Relaxed structures: Sr5Mo5Si6

In Sr5Mo5Si6, every Mo atom was replaced by V, Cr, W or Re. Each began in the structure of Sr5Mo5Si6, and the atoms and the lattice relaxed within its symmetry.

Sr5Cr5Si6 (Cm), held on the lattice of Sr5Mo5Si6, spin-polarized, relaxed in PBEsol (doubtful):
{"group": "Cm", "cell": {"a": 10.711, "b": 12.845, "c": 7.471, "beta": 133.85}, "sites": [["Cr", "2a", 0.0418, 0.5, 0.9769], ["Cr", "4b", 0.155, 0.3951, 0.8784], ["Cr", "4b", 0.2546, 0.4241, 0.4011], ["Si", "2a", 0.0621, 0, 0.6721], ["Si", "2a", 0.1323, 0.5, 0.5596], ["Si", "2a", 0.3751, 0.5, 0.245], ["Si", "2a", 0.3925, 0, 0.5251], ["Si", "4b", 0.0624, 0.3012, 0.0535], ["Sr", "2a", 0.4973, 0.5, 0.9962], ["Sr", "4b", 0.1978, 0.1801, 0.5392], ["Sr", "4b", 0.3296, 0.1541, 0.1403]]}
